Relaxed structures: Ag5CuSn2

In Ag5CuSn2, every Sn atom was replaced by Ge, In, Sb or Bi. Each began in the structure of Ag5CuSn2, and the atoms and the lattice relaxed within its symmetry.

Ag5CuGe2 (Pm), held on the lattice of Ag5CuSn2, relaxed in PBEsol (VASP):
{"group": "Pm", "cell": {"a": 5.066, "b": 4.686, "c": 5.892, "beta": 90.38}, "sites": [["Ag", "1a", 0.1528, 0, 0.7471], ["Ag", "1a", 0.1729, 0, 0.2506], ["Ag", "1a", 0.6637, 0, 0.5064], ["Ag", "1b", 0.3394, 0.5, 0.9918], ["Ag", "1b", 0.8331, 0.5, 0.2484], ["Cu", "1b", 0.8318, 0.5, 0.7556], ["Ge", "1a", 0.6852, 0, 0.9869], ["Ge", "1b", 0.3211, 0.5, 0.5131]]}
